Relaxed structures: Mg2RhBiO6

One point defect at a time was put into Mg2RhBiO6: Mg vacancy (site 2 of 2); Bi vacancy; Mg interstitial. The perfect cell has 40 atoms. Its lattice was held, and the atoms relaxed.

A neutral Mg vacancy (site 2 of 2) in Mg2RhBiO6 (R3), 40-atom cell, relaxed in r2SCAN:
{"group": "R3", "cell": {"a": 10.528, "c": 14.078}, "sites": [["Bi", "3a", 0, 0, 0.9971], ["Bi", "9b", 0.018, 0.5077, 0.9967], ["Mg", "3a", 0, 0, 0.7854], ["Mg", "9b", 0.0041, 0.5036, 0.2832], ["Mg", "9b", 0.0044, 0.5, 0.7915], ["O", "9b", 0.0039, 0.1558, 0.8892], ["O", "9b", 0.0048, 0.1875, 0.2192], ["O", "9b", 0.0061, 0.6835, 0.2246], ["O", "9b", 0.0177, 0.8319, 0.7265], ["O", "9b", 0.0256, 0.3394, 0.7257], ["O", "9b", 0.1546, 0.1451, 0.4056], ["O", "9b", 0.1592, 0.6847, 0.7264], ["O", "9b", 0.1742, 0.4923, 0.2258], ["Rh", "3a", 0, 0, 0.4892], ["Rh", "9b", 0.0021, 0.5015, 0.4874]]}

A neutral Mg vacancy (site 2 of 2) in Mg2RhBiO6 (R3), 40-atom cell, relaxed in PBEsol:
{"group": "R3", "cell": {"a": 10.551, "c": 14.096}, "sites": [["Bi", "3a", 0, 0, 0.9992], ["Bi", "9b", 0.019, 0.5082, 0.9986], ["Mg", "3a", 0, 0, 0.7859], ["Mg", "9b", 0.0041, 0.5034, 0.2827], ["Mg", "9b", 0.0044, 0.4997, 0.7924], ["O", "9b", 0.0015, 0.1866, 0.2183], ["O", "9b", 0.0039, 0.6825, 0.2233], ["O", "9b", 0.0062, 0.1583, 0.8879], ["O", "9b", 0.0207, 0.8341, 0.7271], ["O", "9b", 0.0293, 0.3417, 0.726], ["O", "9b", 0.1535, 0.1403, 0.4058], ["O", "9b", 0.156, 0.6855, 0.727], ["O", "9b", 0.1718, 0.0141, 0.5583], ["Rh", "3a", 0, 0, 0.4892], ["Rh", "9b", 0.0024, 0.5019, 0.487]]}

A neutral Bi vacancy in Mg2RhBiO6 (R3), 40-atom cell, relaxed in r2SCAN:
{"group": "R3", "cell": {"a": 10.528, "c": 14.078}, "sites": [["Bi", "9b", 0.1705, 0.8294, 0.3315], ["Mg", "3a", 0, 0, 0.2817], ["Mg", "3a", 0, 0, 0.8123], ["Mg", "9b", 0.0041, 0.5038, 0.7876], ["Mg", "9b", 0.1791, 0.8203, 0.618], ["O", "9b", 0.0067, 0.6589, 0.8921], ["O", "9b", 0.0096, 0.182, 0.2231], ["O", "9b", 0.0173, 0.1761, 0.883], ["O", "9b", 0.0243, 0.8441, 0.7306], ["O", "9b", 0.0272, 0.3446, 0.7251], ["O", "9b", 0.1476, 0.1442, 0.3937], ["O", "9b", 0.1584, 0.6899, 0.7318], ["O", "9b", 0.1699, 0.4908, 0.2231], ["Rh", "3a", 0, 0, 0.4886], ["Rh", "9b", 0.1691, 0.3392, 0.8194]]}

A neutral Bi vacancy in Mg2RhBiO6 (R3), 40-atom cell, relaxed in PBEsol:
{"group": "R3", "cell": {"a": 10.551, "c": 14.096}, "sites": [["Bi", "9b", 0.17, 0.8292, 0.3335], ["Mg", "3a", 0, 0, 0.2808], ["Mg", "3a", 0, 0, 0.8122], ["Mg", "9b", 0.004, 0.5039, 0.7887], ["Mg", "9b", 0.1778, 0.8201, 0.618], ["O", "9b", 0.0045, 0.6803, 0.2244], ["O", "9b", 0.0077, 0.1817, 0.2221], ["O", "9b", 0.0172, 0.1776, 0.8829], ["O", "9b", 0.0291, 0.8474, 0.7304], ["O", "9b", 0.0305, 0.3474, 0.7256], ["O", "9b", 0.1467, 0.14, 0.3944], ["O", "9b", 0.1572, 0.6893, 0.7321], ["O", "9b", 0.1722, 0.0115, 0.5552], ["Rh", "3a", 0, 0, 0.4883], ["Rh", "9b", 0.1684, 0.339, 0.8187]]}

A neutral Mg interstitial in Mg2RhBiO6 (R3), 40-atom cell, relaxed in r2SCAN:
{"group": "R3", "cell": {"a": 10.528, "c": 14.078}, "sites": [["Bi", "3a", 0, 0, 0.5197], ["Bi", "9b", 0.0101, 0.5079, 0.5003], ["Mg", "3a", 0, 0, 0.1441], ["Mg", "3a", 0, 0, 0.3206], ["Mg", "3a", 0, 0, 0.772], ["Mg", "9b", 0.164, 0.3346, 0.625], ["Mg", "9b", 0.1677, 0.338, 0.1162], ["O", "9b", 0.0059, 0.1773, 0.7146], ["O", "9b", 0.0112, 0.1613, 0.4009], ["O", "9b", 0.0143, 0.6787, 0.7197], ["O", "9b", 0.017, 0.8527, 0.2306], ["O", "9b", 0.0283, 0.3387, 0.2287], ["O", "9b", 0.1421, 0.6861, 0.226], ["O", "9b", 0.156, 0.1255, 0.8831], ["O", "9b", 0.1636, 0.0066, 0.0588], ["Rh", "3a", 0, 0, 0.9716], ["Rh", "9b", 0.0062, 0.5055, 0.9876]]}

A neutral Mg interstitial in Mg2RhBiO6 (R3), 40-atom cell, relaxed in PBEsol:
{"group": "R3", "cell": {"a": 10.551, "c": 14.096}, "sites": [["Bi", "3a", 0, 0, 0.022], ["Bi", "9b", 0.0107, 0.5087, 0.0013], ["Mg", "3a", 0, 0, 0.2719], ["Mg", "3a", 0, 0, 0.6448], ["Mg", "3a", 0, 0, 0.8219], ["Mg", "9b", 0.1633, 0.3344, 0.1252], ["Mg", "9b", 0.1677, 0.3382, 0.6153], ["O", "9b", 0.0026, 0.1757, 0.2134], ["O", "9b", 0.0119, 0.6781, 0.2185], ["O", "9b", 0.0141, 0.1643, 0.9007], ["O", "9b", 0.0179, 0.8532, 0.7318], ["O", "9b", 0.0304, 0.3389, 0.7291], ["O", "9b", 0.141, 0.6869, 0.726], ["O", "9b", 0.1553, 0.1229, 0.3836], ["O", "9b", 0.162, 0.0059, 0.558], ["Rh", "3a", 0, 0, 0.4718], ["Rh", "9b", 0.0064, 0.5061, 0.4872]]}
